MgNb2O6 (P2/c)

MgNb2O6 was derived from MgNb2O6 (Pbcn) by rearranging the Mg and Nb atoms into a pattern of space group P2/c.

Structure relaxed by PBEsol in the program VASP. Also run on that structure: the hybrid HSE06@PBE (GPAW). Relaxed separately: the machine-learned potential SevenNet-0+D3(BJ).

Computing times, on virtual CPUs of a shared server
Method | k-points | One run
PBEsol (VASP) | 2×4×5 | not given
r2SCAN (VASP) | 2×4×5 | not given
HSE06@PBE (GPAW) | 1×2×3 | 4.9 min on 16 CPUs
SevenNet-0+D3(BJ) | n/a | under 1 s on 1 CPU
One run is the wall time to compute the 36-atom cell from scratch, at fixed geometry with those k-points, plus any analysis of its bands, orbitals and charges, which differs between methods.

data_MgNb2O6
_symmetry_space_group_name_H-M 'P2/c'
_symmetry_Int_Tables_number 13
_cell_length_a 14.158
_cell_length_b 5.795
_cell_length_c 5.075
_cell_angle_alpha 90
_cell_angle_beta 91.2
_cell_angle_gamma 90
loop_
_atom_site_label
_atom_site_fract_x
_atom_site_fract_y
_atom_site_fract_z
O1 0.0846 0.6311 0.0788
O2 0.0737 0.1191 0.0835
O3 0.4251 0.6042 0.0636
O4 0.4096 0.127 0.1019
O5 0.2501 0.1161 0.4212
O6 0.2315 0.6046 0.4307
Mg1 0.3555 0.1582 0.7474
Nb1 0.1787 0.3222 0.2607
Nb2 0.5 0.3305 0.25
Nb3 0 0.1762 0.75

At 0 K, SevenNet-0+D3(BJ) finds no imaginary vibration in a supercell of 72 atoms. In PBEsol another ordering, of space group Pbcn, lies 88 meV/atom lower.

Property | Method and value
Band gap (eV) | PBEsol gives 0.58, HSE06@PBE gives 2.62
Formation energy (eV/atom) | PBEsol gives −2.765, SevenNet-0+D3(BJ) gives −2.620
Volume per atom (Å³) | PBEsol gives 11.56, SevenNet-0+D3(BJ) gives 11.71
Bulk modulus (GPa) | SevenNet-0+D3(BJ) gives 91
Harmonic-mean electron mass (m_e) | PBEsol gives 4.092

In PBEsol the gap is indirect; the valence edge is mainly O p; the conduction edge is mainly Nb d.